Relaxed structures from a DFT study of Cu on Zr's site in ZrO2 (Pca21)

They can include metastable forms and reference structures, such as a clean host or a free molecule. Learned potentials proposed many of the starting structures, and made any amorphous part.

A periodic cell (CuO64Zr31, charge -3), relaxed in r2SCAN:
96
Lattice="10.5722 0 0 5.2861 -10.1442 0 5.2861 0 -10.1948" pbc="T T T"
Zr 16.028 -3.906 -10.191
Cu 10.924 -8.102 -9.809
O 11.935 -0.227 -8.953
O 14.618 -9.97 -8.945
O 19.816 -9.985 -8.912
O 11.983 -5.284 -8.907
O 17.264 -5.288 -8.917
O 9.337 -4.879 -8.937
O 14.633 -4.905 -8.919
O 6.752 -0.278 -8.845
O 16.545 -7.992 -8.358
O 13.891 -7.288 -8.387
O 5.981 -2.904 -8.355
O 11.284 -2.908 -8.366
O 8.657 -2.226 -8.358
O 13.936 -2.238 -8.377
O 8.596 -7.222 -8.317
O 11.233 -8.036 -7.928
Zr 13.027 -9.008 -7.652
Zr 18.364 -9.001 -7.72
Zr 15.691 -6.278 -7.669
Zr 7.745 -3.897 -7.669
Zr 13.058 -3.901 -7.655
Zr 10.394 -1.198 -7.691
Zr 5.121 -1.107 -7.734
Zr 10.377 -6.249 -7.608
O 14.452 -9.98 -6.402
O 9.175 -9.935 -6.373
O 6.486 -5.274 -6.371
O 9.136 -4.884 -6.366
O 14.433 -4.893 -6.379
O 11.822 -0.215 -6.424
O 11.792 -5.268 -6.347
O 6.514 -0.234 -6.333
O 7.247 -7.975 -5.841
O 15.159 -7.265 -5.846
O 7.237 -2.905 -5.814
O 12.521 -2.896 -5.808
O 4.584 -2.189 -5.838
O 9.886 -2.192 -5.83
O 12.583 -8.022 -5.689
O 9.883 -7.211 -5.714
Zr 16.045 -8.98 -5.157
Zr 10.758 -8.953 -5.116
Zr 8.079 -6.282 -5.083
Zr 13.386 -6.265 -5.094
Zr 5.447 -3.878 -5.112
Zr 10.736 -3.878 -5.077
Zr 8.103 -1.192 -5.102
Zr 13.403 -1.178 -5.124
O 14.659 -9.944 -3.869
O 11.984 -0.176 -3.895
O 9.362 -9.967 -3.837
O 12.004 -5.26 -3.813
O 6.733 -5.233 -3.821
O 9.364 -4.889 -3.817
O 14.649 -4.889 -3.83
O 6.728 -0.197 -3.807
O 6.001 -7.935 -3.362
O 8.635 -7.264 -3.262
O 13.908 -7.25 -3.288
O 5.985 -2.871 -3.28
O 11.272 -2.884 -3.252
O 3.346 -2.19 -3.284
O 8.649 -2.222 -3.322
O 11.262 -7.978 -3.238
Zr 10.401 -6.275 -2.557
Zr 7.77 -3.874 -2.552
Zr 5.125 -1.163 -2.555
Zr 7.711 -8.983 -2.534
Zr 13.081 -8.969 -2.542
Zr 5.115 -6.29 -2.543
Zr 13.045 -3.876 -2.542
Zr 10.421 -1.127 -2.502
O 14.312 -10.121 -1.401
O 1.376 -0.358 -1.386
O 9.179 -9.912 -1.283
O 11.801 -5.286 -1.277
O 6.486 -5.241 -1.272
O 9.14 -4.884 -1.279
O 3.866 -4.831 -1.283
O 6.466 -0.181 -1.278
O 4.483 -7.232 -0.851
O 7.278 -7.9 -0.837
O 12.503 -7.985 -0.696
O 9.898 -7.226 -0.699
O 1.957 -2.945 -0.671
O 7.21 -2.877 -0.732
O 4.568 -2.17 -0.728
O 9.878 -2.227 -0.716
Zr 10.717 -8.967 -0.025
Zr 8.074 -6.273 -0.025
Zr 13.416 -6.279 -0.03
Zr 5.434 -3.874 -0.019
Zr 2.75 -1.139 -0.03
Zr 8.116 -1.149 -0.01

A periodic cell (CuO64Zr31, charge -1, atomic moments summing to 1.9 μB), relaxed in r2SCAN:
96
Lattice="10.5722 0 0 5.2861 -10.1442 0 5.2861 0 -10.1948" pbc="T T T"
Zr 18.691 -6.305 -10.179
Cu 10.859 -8.809 -9.97
O 19.95 -9.885 -8.997
O 14.633 -9.956 -8.937
O 11.993 -5.255 -8.903
O 17.282 -5.265 -8.907
O 9.351 -4.852 -8.902
O 14.634 -4.872 -8.907
O 11.996 -0.183 -8.94
O 6.693 -0.126 -8.946
O 16.566 -7.953 -8.374
O 13.923 -7.254 -8.366
O 5.993 -2.862 -8.38
O 11.285 -2.877 -8.382
O 8.614 -2.162 -8.358
O 13.923 -2.145 -8.355
O 11.277 -7.944 -8.256
O 8.627 -7.217 -8.319
Zr 13.071 -8.962 -7.656
Zr 18.358 -8.957 -7.69
Zr 7.755 -3.876 -7.651
Zr 10.41 -1.179 -7.674
Zr 5.127 -1.132 -7.713
Zr 15.701 -6.252 -7.648
Zr 10.393 -6.207 -7.621
Zr 13.059 -3.868 -7.643
O 14.451 -9.955 -6.392
O 9.165 -9.941 -6.403
O 6.491 -5.254 -6.358
O 11.785 -5.238 -6.355
O 9.132 -4.877 -6.352
O 14.426 -4.879 -6.356
O 6.519 -0.193 -6.39
O 11.81 -0.191 -6.402
O 7.234 -7.959 -5.836
O 12.52 -7.956 -5.815
O 15.154 -7.262 -5.826
O 9.876 -7.242 -5.782
O 7.223 -2.89 -5.814
O 12.511 -2.876 -5.819
O 4.59 -2.178 -5.835
O 9.878 -2.188 -5.847
Zr 10.741 -8.96 -5.111
Zr 16.035 -8.972 -5.13
Zr 8.082 -6.27 -5.08
Zr 13.391 -6.254 -5.083
Zr 5.441 -3.879 -5.087
Zr 10.734 -3.869 -5.069
Zr 8.104 -1.189 -5.115
Zr 13.395 -1.176 -5.122
O 14.649 -9.957 -3.864
O 11.994 -0.185 -3.856
O 9.349 -9.962 -3.838
O 6.723 -5.259 -3.804
O 12.011 -5.262 -3.812
O 9.369 -4.907 -3.811
O 14.661 -4.909 -3.796
O 6.713 -0.201 -3.835
O 5.992 -7.962 -3.3
O 11.266 -7.968 -3.278
O 13.924 -7.27 -3.254
O 5.995 -2.883 -3.267
O 11.284 -2.892 -3.251
O 3.35 -2.205 -3.291
O 8.655 -2.228 -3.329
O 8.612 -7.271 -3.235
Zr 13.062 -8.986 -2.558
Zr 7.778 -3.887 -2.552
Zr 5.115 -1.181 -2.566
Zr 7.713 -8.99 -2.52
Zr 5.135 -6.315 -2.496
Zr 10.404 -6.277 -2.55
Zr 13.058 -3.9 -2.536
Zr 10.412 -1.149 -2.523
O 14.32 -10.098 -1.39
O 9.152 -9.948 -1.28
O 6.505 -5.26 -1.257
O 11.787 -5.288 -1.269
O 3.864 -4.93 -1.252
O 9.14 -4.896 -1.266
O 1.283 -0.276 -1.315
O 6.456 -0.188 -1.281
O 7.183 -7.974 -0.675
O 12.502 -7.974 -0.721
O 4.601 -7.309 -0.65
O 9.841 -7.267 -0.716
O 1.956 -2.928 -0.7
O 7.214 -2.878 -0.733
O 4.555 -2.2 -0.741
O 9.866 -2.227 -0.724
Zr 10.726 -8.966 -0.018
Zr 8.076 -6.259 0.001
Zr 5.444 -3.883 -0.013
Zr 10.743 -3.906 -0.01
Zr 2.769 -1.164 -0.037
Zr 8.105 -1.163 -0.032

A periodic cell (CuO64Zr31, charge +1, atomic moments summing to 1.9 μB), relaxed in r2SCAN:
96
Lattice="10.5722 0 0 5.2861 -10.1442 0 5.2861 0 -10.1948" pbc="T T T"
Zr 13.409 -6.115 -10.167
Zr 18.526 -6.205 -10.105
Cu 10.948 -9.116 -9.835
O 19.983 -9.966 -8.978
O 14.662 -9.953 -8.938
O 11.964 -5.266 -8.897
O 17.248 -5.225 -8.882
O 9.322 -4.861 -8.909
O 14.608 -4.861 -8.908
O 6.756 -0.221 -8.86
O 12.014 -0.153 -8.928
O 16.596 -7.892 -8.429
O 8.685 -7.266 -8.441
O 13.909 -7.26 -8.41
O 5.985 -2.878 -8.352
O 11.276 -2.874 -8.407
O 8.631 -2.166 -8.376
O 13.91 -2.162 -8.341
O 11.268 -8.024 -8.211
Zr 18.369 -8.953 -7.687
Zr 10.418 -1.183 -7.663
Zr 13.092 -8.946 -7.602
Zr 15.674 -6.253 -7.621
Zr 10.393 -6.242 -7.624
Zr 13.025 -3.855 -7.619
Zr 7.772 -3.846 -7.615
Zr 5.124 -1.18 -7.646
O 14.455 -9.968 -6.382
O 9.151 -9.948 -6.395
O 6.481 -5.253 -6.36
O 9.125 -4.904 -6.359
O 14.407 -4.885 -6.356
O 6.518 -0.195 -6.351
O 11.806 -0.192 -6.389
O 11.769 -5.25 -6.337
O 7.218 -7.945 -5.899
O 9.857 -2.21 -5.858
O 12.522 -7.955 -5.783
O 9.849 -7.262 -5.809
O 15.129 -7.271 -5.848
O 7.216 -2.881 -5.807
O 12.487 -2.879 -5.816
O 4.565 -2.178 -5.816
Zr 10.737 -8.963 -5.11
Zr 16.026 -8.97 -5.14
Zr 8.075 -6.279 -5.1
Zr 13.367 -6.244 -5.066
Zr 5.437 -3.868 -5.111
Zr 10.717 -3.871 -5.054
Zr 8.102 -1.177 -5.098
Zr 13.374 -1.188 -5.123
O 14.649 -9.945 -3.858
O 9.322 -9.952 -3.835
O 12.003 -5.264 -3.783
O 6.702 -5.244 -3.828
O 9.344 -4.91 -3.811
O 14.643 -4.864 -3.81
O 6.698 -0.2 -3.817
O 11.981 -0.202 -3.834
O 6.052 -7.932 -3.389
O 11.268 -7.947 -3.278
O 8.608 -7.278 -3.255
O 5.991 -2.874 -3.279
O 3.331 -2.196 -3.276
O 8.667 -2.209 -3.316
O 13.991 -7.27 -3.238
O 11.284 -2.892 -3.227
Zr 7.73 -9.02 -2.605
Zr 13.056 -8.973 -2.571
Zr 10.381 -6.271 -2.555
Zr 5.2 -6.241 -2.646
Zr 7.768 -3.854 -2.565
Zr 5.111 -1.182 -2.57
Zr 13.046 -3.897 -2.526
Zr 10.393 -1.133 -2.505
O 14.285 -10.09 -1.383
O 9.098 -9.931 -1.273
O 6.523 -5.234 -1.285
O 9.151 -4.837 -1.263
O 6.419 -0.162 -1.265
O 11.735 -5.271 -1.235
O 3.875 -5.131 -1.245
O 1.233 -0.176 -1.241
O 5.408 -7.551 -0.771
O 4.536 -2.243 -0.776
O 12.576 -7.929 -0.735
O 6.877 -7.792 -0.74
O 9.719 -7.296 -0.743
O 1.961 -2.935 -0.692
O 7.208 -2.872 -0.737
O 9.871 -2.182 -0.708
Zr 10.725 -8.947 -0.011
Zr 5.436 -3.898 -0.01
Zr 10.719 -3.846 0.001
Zr 2.801 -1.185 -0.029
Zr 8.079 -1.166 -0.025

A periodic cell (CuO64Zr31, charge +3), relaxed in r2SCAN:
96
Lattice="10.5722 0 0 5.2861 -10.1442 0 5.2861 0 -10.1948" pbc="T T T"
Cu 10.61 -9.924 -10.181
Zr 16.037 -8.95 -10.187
O 11.136 -7.804 -10.181
Zr 16.035 -3.879 -10.191
Zr 8.145 -1.207 -10.175
Zr 18.63 -6.236 -10.127
Zr 13.422 -6.127 -10.149
Zr 13.323 -1.243 -10.141
O 14.692 -9.966 -8.889
O 19.946 -10.01 -8.87
O 17.286 -5.264 -8.882
O 14.63 -4.885 -8.881
O 9.304 -4.817 -8.882
O 12.023 -0.162 -8.882
O 6.659 -0.074 -8.915
O 11.935 -5.304 -8.846
O 16.609 -7.899 -8.399
O 8.835 -7.305 -8.413
O 13.831 -7.297 -8.396
O 5.988 -2.866 -8.359
O 11.274 -2.885 -8.38
O 13.909 -2.2 -8.313
O 8.607 -2.116 -8.306
Zr 13.194 -9.029 -7.58
Zr 18.355 -8.926 -7.635
Zr 15.682 -6.259 -7.603
Zr 13.031 -3.88 -7.588
Zr 7.726 -3.838 -7.631
Zr 5.116 -1.22 -7.562
Zr 10.459 -1.204 -7.607
Zr 10.319 -6.081 -7.537
O 9.151 -9.941 -6.355
O 6.474 -5.247 -6.351
O 9.131 -4.87 -6.35
O 6.536 -0.168 -6.364
O 14.455 -9.964 -6.326
O 11.757 -5.204 -6.296
O 14.399 -4.903 -6.334
O 11.802 -0.163 -6.34
O 12.392 -7.862 -6.036
O 7.196 -7.92 -5.865
O 9.828 -7.262 -5.85
O 15.085 -7.307 -5.848
O 7.203 -2.87 -5.807
O 12.493 -2.85 -5.806
O 4.572 -2.176 -5.777
O 9.869 -2.178 -5.781
Zr 10.735 -8.949 -5.093
Zr 16.034 -8.95 -5.071
Zr 8.077 -6.279 -5.06
Zr 13.341 -6.26 -5.077
Zr 5.439 -3.879 -5.074
Zr 8.084 -1.199 -5.061
Zr 13.374 -1.173 -5.078
Zr 10.739 -3.847 -5.012
O 9.348 -9.941 -3.806
O 14.643 -9.948 -3.779
O 12.017 -5.25 -3.771
O 6.715 -5.24 -3.812
O 9.355 -4.906 -3.796
O 14.639 -4.87 -3.808
O 6.713 -0.166 -3.808
O 11.991 -0.195 -3.788
O 6.068 -7.917 -3.324
O 11.349 -7.921 -3.321
O 8.661 -7.291 -3.272
O 13.976 -7.275 -3.277
O 8.652 -2.203 -3.265
O 6.009 -2.875 -3.248
O 11.3 -2.895 -3.215
O 3.353 -2.18 -3.242
Zr 7.774 -8.994 -2.576
Zr 5.18 -6.217 -2.628
Zr 10.395 -1.208 -2.559
Zr 13.078 -8.951 -2.524
Zr 10.423 -6.258 -2.533
Zr 7.774 -3.887 -2.536
Zr 13.083 -3.893 -2.507
Zr 5.128 -1.176 -2.545
O 6.529 -5.271 -1.255
O 9.182 -4.851 -1.253
O 1.262 -0.237 -1.266
O 14.452 -10.026 -1.199
O 9.139 -9.943 -1.246
O 11.79 -5.274 -1.231
O 3.874 -4.973 -1.244
O 6.512 -0.184 -1.248
O 4.745 -7.312 -0.805
O 7.138 -7.851 -0.713
O 12.542 -7.927 -0.726
O 9.77 -7.292 -0.735
O 1.969 -2.91 -0.66
O 7.22 -2.925 -0.692
O 4.578 -2.205 -0.714
O 9.872 -2.194 -0.693
Zr 5.442 -3.906 -0.003

A periodic cell (CuO64Zr31, charge +3, atomic moments summing to 1.9 μB), relaxed in r2SCAN:
96
Lattice="10.5722 0 0 5.2861 -10.1442 0 5.2861 0 -10.1948" pbc="T T T"
Zr 16.031 -8.946 -10.191
Zr 16.053 -3.855 -10.172
Zr 8.146 -1.191 -10.175
Zr 13.305 -1.206 -10.152
Zr 18.593 -6.237 -10.096
Zr 13.452 -6.105 -10.147
O 14.703 -9.971 -8.898
O 19.896 -9.999 -8.862
O 11.921 -5.353 -8.854
O 17.264 -5.24 -8.878
O 14.622 -4.876 -8.879
O 9.291 -4.812 -8.88
O 11.996 -0.165 -8.896
O 6.701 -0.084 -8.89
O 16.633 -7.878 -8.416
O 8.83 -7.297 -8.398
O 13.858 -7.302 -8.409
O 11.269 -2.912 -8.385
O 5.986 -2.857 -8.333
O 13.897 -2.201 -8.312
O 8.618 -2.121 -8.296
Zr 18.363 -8.949 -7.65
Zr 13.192 -9.042 -7.593
Zr 15.674 -6.262 -7.597
Zr 13.027 -3.878 -7.587
Zr 7.727 -3.822 -7.62
Zr 5.103 -1.187 -7.58
Zr 10.457 -1.214 -7.616
Zr 10.309 -6.07 -7.523
O 6.47 -5.249 -6.35
O 11.813 -0.163 -6.366
O 14.463 -9.972 -6.345
O 9.162 -9.928 -6.338
O 11.749 -5.196 -6.286
O 9.128 -4.861 -6.34
O 14.39 -4.907 -6.332
O 6.537 -0.173 -6.35
O 12.383 -7.855 -6.054
O 7.197 -7.923 -5.855
O 9.824 -7.254 -5.836
O 15.082 -7.306 -5.848
O 7.217 -2.882 -5.78
O 12.49 -2.848 -5.806
O 4.575 -2.174 -5.789
O 9.877 -2.174 -5.772
Zr 16.038 -8.955 -5.092
Zr 10.739 -8.948 -5.096
Zr 8.074 -6.281 -5.059
Zr 13.332 -6.261 -5.075
Zr 5.435 -3.874 -5.087
Zr 8.086 -1.195 -5.064
Zr 13.384 -1.178 -5.09
Zr 10.739 -3.839 -4.996
O 9.346 -9.943 -3.801
O 14.639 -9.943 -3.82
O 6.703 -5.247 -3.816
O 12.022 -5.241 -3.76
O 9.352 -4.905 -3.791
O 14.64 -4.865 -3.808
O 6.708 -0.17 -3.805
O 11.987 -0.19 -3.833
O 6.051 -7.942 -3.292
O 11.336 -7.902 -3.337
O 8.643 -7.279 -3.25
O 13.981 -7.277 -3.285
O 6.009 -2.878 -3.248
O 11.298 -2.896 -3.18
O 3.349 -2.185 -3.247
O 8.665 -2.201 -3.248
Zr 5.182 -6.217 -2.651
Zr 7.784 -9.022 -2.593
Zr 10.409 -1.168 -2.589
Zr 13.07 -8.956 -2.542
Zr 10.423 -6.248 -2.536
Zr 7.771 -3.884 -2.547
Zr 13.089 -3.897 -2.489
Zr 5.126 -1.182 -2.544
O 14.389 -10.03 -1.284
O 6.55 -5.281 -1.263
O 1.332 -0.286 -1.324
O 9.154 -9.93 -1.242
O 11.782 -5.274 -1.217
O 3.883 -5.043 -1.24
O 9.204 -4.789 -1.24
O 6.485 -0.175 -1.25
O 7.105 -7.89 -0.656
O 12.542 -7.923 -0.734
O 4.791 -7.28 -0.741
O 9.75 -7.277 -0.742
O 7.24 -2.92 -0.688
O 4.575 -2.228 -0.726
O 1.996 -2.938 -0.628
O 9.957 -2.054 -0.595
Cu 5.323 -9.936 -0.034
O 5.792 -7.976 -0.027
Zr 5.446 -3.921 -0.004

A periodic cell (CuO64Zr31, charge -2, atomic moments summing to 1 μB), relaxed in r2SCAN:
96
Lattice="10.5722 0 0 5.2861 -10.1442 0 5.2861 0 -10.1948" pbc="T T T"
Zr 18.697 -6.297 -10.186
Cu 10.812 -8.758 -10.003
O 19.912 -9.886 -9.004
O 11.977 -0.195 -8.955
O 6.686 -0.125 -8.961
O 14.625 -9.959 -8.948
O 11.993 -5.261 -8.903
O 17.273 -5.268 -8.904
O 14.633 -4.872 -8.907
O 9.34 -4.847 -8.913
O 16.563 -7.959 -8.374
O 13.927 -7.257 -8.372
O 5.994 -2.858 -8.382
O 11.286 -2.882 -8.379
O 8.62 -2.171 -8.351
O 13.927 -2.156 -8.366
O 8.622 -7.213 -8.315
O 11.301 -7.922 -7.993
Zr 13.038 -8.953 -7.652
Zr 18.36 -8.967 -7.713
Zr 15.699 -6.252 -7.653
Zr 7.753 -3.881 -7.653
Zr 10.401 -1.177 -7.686
Zr 5.13 -1.103 -7.741
Zr 10.391 -6.221 -7.595
Zr 13.06 -3.875 -7.649
O 14.46 -9.958 -6.403
O 9.175 -9.931 -6.414
O 6.487 -5.251 -6.358
O 14.43 -4.876 -6.361
O 6.525 -0.214 -6.389
O 11.82 -0.193 -6.426
O 11.8 -5.245 -6.337
O 9.126 -4.87 -6.341
O 7.243 -7.958 -5.845
O 15.167 -7.251 -5.83
O 7.225 -2.89 -5.815
O 12.512 -2.877 -5.82
O 4.59 -2.178 -5.847
O 9.886 -2.187 -5.847
O 12.59 -8.015 -5.675
O 9.879 -7.213 -5.712
Zr 16.039 -8.975 -5.152
Zr 10.758 -8.952 -5.125
Zr 8.074 -6.268 -5.069
Zr 13.399 -6.256 -5.069
Zr 5.442 -3.873 -5.092
Zr 10.734 -3.872 -5.069
Zr 8.109 -1.185 -5.123
Zr 13.405 -1.172 -5.139
O 9.354 -9.962 -3.852
O 14.65 -9.95 -3.878
O 11.992 -0.172 -3.896
O 12.012 -5.262 -3.804
O 6.728 -5.248 -3.802
O 9.37 -4.9 -3.804
O 14.665 -4.909 -3.8
O 6.712 -0.211 -3.837
O 5.988 -7.959 -3.319
O 5.99 -2.878 -3.269
O 11.285 -2.892 -3.252
O 3.35 -2.206 -3.305
O 8.653 -2.231 -3.34
O 11.248 -7.984 -3.246
O 8.604 -7.265 -3.223
O 13.918 -7.255 -3.232
Zr 13.057 -8.983 -2.57
Zr 7.777 -3.882 -2.551
Zr 5.115 -1.174 -2.573
Zr 7.704 -8.997 -2.526
Zr 5.131 -6.319 -2.487
Zr 10.398 -6.279 -2.548
Zr 13.058 -3.893 -2.533
Zr 10.413 -1.147 -2.534
O 14.31 -10.115 -1.415
O 1.363 -0.38 -1.396
O 9.169 -9.93 -1.288
O 11.784 -5.292 -1.267
O 6.498 -5.249 -1.256
O 3.863 -4.905 -1.261
O 9.129 -4.901 -1.264
O 6.459 -0.19 -1.289
O 7.169 -7.971 -0.709
O 12.503 -7.98 -0.714
O 4.575 -7.276 -0.675
O 9.845 -7.258 -0.708
O 1.967 -2.952 -0.679
O 7.21 -2.875 -0.737
O 4.558 -2.195 -0.746
O 9.868 -2.23 -0.731
Zr 10.722 -8.967 -0.028
Zr 8.06 -6.28 -0.006
Zr 5.438 -3.884 -0.008
Zr 10.743 -3.906 -0.005
Zr 2.77 -1.154 -0.039
Zr 8.101 -1.162 -0.035

A periodic cell (CuO64Zr31, atomic moments summing to 0.9 μB), relaxed in r2SCAN:
96
Lattice="10.5722 0 0 5.2861 -10.1442 0 5.2861 0 -10.1948" pbc="T T T"
Zr 13.372 -6.227 -10.171
Zr 18.664 -6.309 -10.146
Cu 10.886 -8.818 -9.934
O 20 -9.843 -9.029
O 6.675 -0.058 -8.991
O 14.644 -9.954 -8.939
O 17.284 -5.255 -8.9
O 11.989 -5.247 -8.886
O 14.63 -4.862 -8.905
O 9.347 -4.832 -8.892
O 12.023 -0.16 -8.942
O 16.57 -7.93 -8.389
O 13.925 -7.237 -8.352
O 11.287 -2.861 -8.4
O 6 -2.841 -8.396
O 8.596 -2.13 -8.355
O 13.924 -2.109 -8.361
O 8.63 -7.202 -8.3
O 11.281 -7.939 -8.159
Zr 18.347 -8.933 -7.673
Zr 10.421 -1.171 -7.671
Zr 5.133 -1.131 -7.713
Zr 13.105 -8.946 -7.645
Zr 10.385 -6.173 -7.593
Zr 15.703 -6.24 -7.633
Zr 7.758 -3.862 -7.642
Zr 13.058 -3.845 -7.634
O 9.17 -9.932 -6.42
O 14.463 -9.945 -6.389
O 6.49 -5.24 -6.352
O 6.537 -0.192 -6.416
O 11.809 -0.178 -6.402
O 11.787 -5.221 -6.34
O 9.129 -4.866 -6.339
O 14.422 -4.867 -6.35
O 9.878 -2.187 -5.86
O 12.526 -7.951 -5.811
O 7.227 -7.949 -5.836
O 15.157 -7.253 -5.817
O 9.873 -7.231 -5.761
O 7.217 -2.884 -5.816
O 12.503 -2.861 -5.83
O 4.589 -2.169 -5.849
Zr 10.743 -8.957 -5.122
Zr 16.032 -8.968 -5.12
Zr 8.081 -6.266 -5.072
Zr 13.395 -6.24 -5.072
Zr 5.437 -3.866 -5.085
Zr 10.731 -3.857 -5.052
Zr 8.109 -1.188 -5.122
Zr 13.396 -1.17 -5.13
O 14.646 -9.959 -3.869
O 6.707 -0.203 -3.851
O 11.995 -0.185 -3.863
O 9.344 -9.956 -3.846
O 6.712 -5.269 -3.794
O 12.015 -5.263 -3.801
O 9.366 -4.914 -3.804
O 14.664 -4.907 -3.788
O 5.995 -7.978 -3.271
O 11.264 -7.97 -3.282
O 6.002 -2.887 -3.268
O 3.356 -2.215 -3.308
O 8.666 -2.241 -3.346
O 8.595 -7.274 -3.216
O 13.94 -7.274 -3.244
O 11.296 -2.897 -3.243
Zr 13.057 -8.989 -2.569
Zr 7.782 -3.885 -2.554
Zr 5.115 -1.186 -2.58
Zr 7.721 -9.017 -2.53
Zr 5.152 -6.309 -2.52
Zr 10.4 -6.282 -2.549
Zr 13.063 -3.906 -2.529
Zr 10.407 -1.152 -2.526
O 14.309 -10.109 -1.406
O 9.156 -9.959 -1.283
O 11.774 -5.3 -1.257
O 9.14 -4.895 -1.259
O 1.306 -0.31 -1.333
O 6.45 -0.194 -1.285
O 6.512 -5.283 -1.245
O 3.868 -5.009 -1.237
O 4.544 -2.228 -0.764
O 12.503 -7.965 -0.728
O 9.79 -7.294 -0.721
O 1.968 -2.948 -0.697
O 7.214 -2.882 -0.739
O 9.866 -2.227 -0.732
O 7.15 -8.022 -0.587
O 4.66 -7.371 -0.583
Zr 8.099 -1.169 -0.052
Zr 10.733 -8.973 -0.021
Zr 5.447 -3.892 -0.011
Zr 10.742 -3.901 -0.016
Zr 2.783 -1.18 -0.05

A periodic cell (CuO64Zr31, charge +2, atomic moments summing to 0.9 μB), relaxed in r2SCAN:
96
Lattice="10.5722 0 0 5.2861 -10.1442 0 5.2861 0 -10.1948" pbc="T T T"
Zr 13.419 -6.099 -10.162
Zr 15.998 -3.84 -10.191
Zr 18.502 -6.209 -10.099
Cu 11.06 -9.175 -9.839
O 19.991 -9.997 -8.966
O 14.667 -9.949 -8.93
O 11.959 -5.271 -8.889
O 17.244 -5.211 -8.873
O 9.316 -4.857 -8.899
O 14.608 -4.848 -8.899
O 6.745 -0.237 -8.86
O 12.025 -0.137 -8.911
O 8.708 -7.284 -8.473
O 16.608 -7.866 -8.45
O 13.916 -7.255 -8.414
O 5.988 -2.868 -8.355
O 11.268 -2.867 -8.411
O 8.618 -2.145 -8.376
O 11.283 -8.064 -8.286
O 13.903 -2.155 -8.34
Zr 18.365 -8.933 -7.668
Zr 13.125 -8.934 -7.589
Zr 10.386 -6.242 -7.631
Zr 15.676 -6.244 -7.617
Zr 13.015 -3.854 -7.609
Zr 7.767 -3.848 -7.609
Zr 5.11 -1.207 -7.61
Zr 10.432 -1.176 -7.648
O 9.136 -9.955 -6.388
O 14.454 -9.967 -6.37
O 6.479 -5.245 -6.356
O 9.126 -4.911 -6.364
O 6.522 -0.185 -6.363
O 11.794 -0.183 -6.357
O 11.76 -5.244 -6.338
O 14.401 -4.881 -6.348
O 7.2 -7.931 -5.905
O 9.833 -7.283 -5.861
O 15.111 -7.28 -5.86
O 9.844 -2.214 -5.867
O 12.495 -7.928 -5.836
O 7.205 -2.874 -5.814
O 12.476 -2.87 -5.819
O 4.55 -2.179 -5.803
Zr 10.727 -8.961 -5.115
Zr 16.017 -8.956 -5.115
Zr 8.074 -6.272 -5.106
Zr 13.36 -6.237 -5.067
Zr 5.436 -3.866 -5.102
Zr 10.711 -3.865 -5.052
Zr 8.098 -1.179 -5.095
Zr 13.358 -1.187 -5.099
O 14.644 -9.95 -3.85
O 9.328 -9.951 -3.835
O 12.005 -5.258 -3.782
O 6.7 -5.246 -3.824
O 9.344 -4.912 -3.813
O 14.645 -4.868 -3.804
O 6.694 -0.197 -3.822
O 11.983 -0.203 -3.773
O 6.058 -7.916 -3.385
O 11.276 -7.933 -3.309
O 8.633 -7.286 -3.3
O 13.997 -7.28 -3.255
O 5.996 -2.873 -3.281
O 3.333 -2.201 -3.273
O 8.668 -2.212 -3.318
O 11.284 -2.887 -3.229
Zr 5.191 -6.231 -2.652
Zr 7.76 -8.986 -2.61
Zr 13.046 -8.969 -2.571
Zr 10.391 -6.264 -2.558
Zr 7.763 -3.855 -2.561
Zr 5.111 -1.183 -2.574
Zr 13.041 -3.894 -2.524
Zr 10.366 -1.14 -2.498
O 14.268 -10.086 -1.377
O 9.081 -9.952 -1.277
O 6.506 -5.246 -1.276
O 9.149 -4.835 -1.263
O 6.404 -0.161 -1.258
O 11.729 -5.259 -1.232
O 3.871 -5.166 -1.235
O 1.181 -0.126 -1.161
O 12.557 -7.919 -0.757
O 6.994 -7.767 -0.816
O 9.711 -7.303 -0.767
O 4.531 -2.262 -0.782
O 5.531 -7.674 -0.732
O 1.945 -2.915 -0.706
O 7.201 -2.879 -0.736
O 9.855 -2.183 -0.711
Zr 10.722 -8.936 -0.007
Zr 5.435 -3.907 -0.004
Zr 2.835 -1.215 -0.028
Zr 8.063 -1.169 -0.028
